Crystal record: SnGe7Se5Te3 (Pm)

The starting structure is that of GeSe (Pnma), with 3/8 of the Se replaced by Te and 1/8 of the Ge replaced by Sn in one ordered arrangement.

Method
Quantum ESPRESSO relaxed the cell in rev-vdW-DF2, with GBRV 1.5 ultrasoft PBE pseudopotentials, cutoffs of 60 Ry for the orbitals and 480 Ry for the density, and Gaussian smearing of 0.02 eV. That geometry also served for LDA (GPAW).

Computing times, on virtual CPUs of a shared server
Method | k-points | One run
rev-vdW-DF2 (Quantum ESPRESSO) | 3×6×2 | 5.1 min on 16 CPUs
LDA (GPAW) | 3×6×2 | not given
One run is the wall time to compute the 16-atom cell from scratch, at fixed geometry with those k-points, plus any analysis of its bands, orbitals and charges, which differs between methods.

Spin-orbit coupling is left out of the properties listed below, though the crystal holds Te. In LDA, the conduction edge lies off the points of symmetry and was only roughly located, which at times puts the electron mass 10% or more off. In LDA, the valence edge lies off the points of symmetry and was only roughly located, which at times puts the hole mass 10% or more off.

Structure
The crystal is monoclinic (Pm). Its primitive cell in extended XYZ format, in Å:
16
Lattice="8.825 0 0.009 0 4.0629 0 -4.3868 0 11.5102" pbc="T T T"
Ge -0.479 0 1.63
Ge 4.795 2.031 9.985
Ge 6.083 2.031 4.341
Ge -1.783 0 7.073
Ge 0.62 2.031 10.021
Ge 1.65 2.031 4.3
Ge 2.755 0 7.333
Se 6.636 2.031 1.803
Se 4.388 0 4.164
Se 2.305 0 9.893
Se 4.436 2.031 7.434
Se -0.059 0 4.153
Sn 4.158 0 1.387
Te -2.124 0 9.808
Te 0.128 2.031 7.282
Te 1.999 2.031 1.546

Sn has 3 Se at 2.79 to 3.23 and 2 Te at 2.97 Å.

Properties
Property | Method and value
Band gap (eV) | LDA gives 0.34
Volume per atom (Å³) | rev-vdW-DF2 gives 25.80
Harmonic-mean electron mass (m_e) | LDA gives 0.260
Harmonic-mean hole mass (m_e) | LDA gives 0.31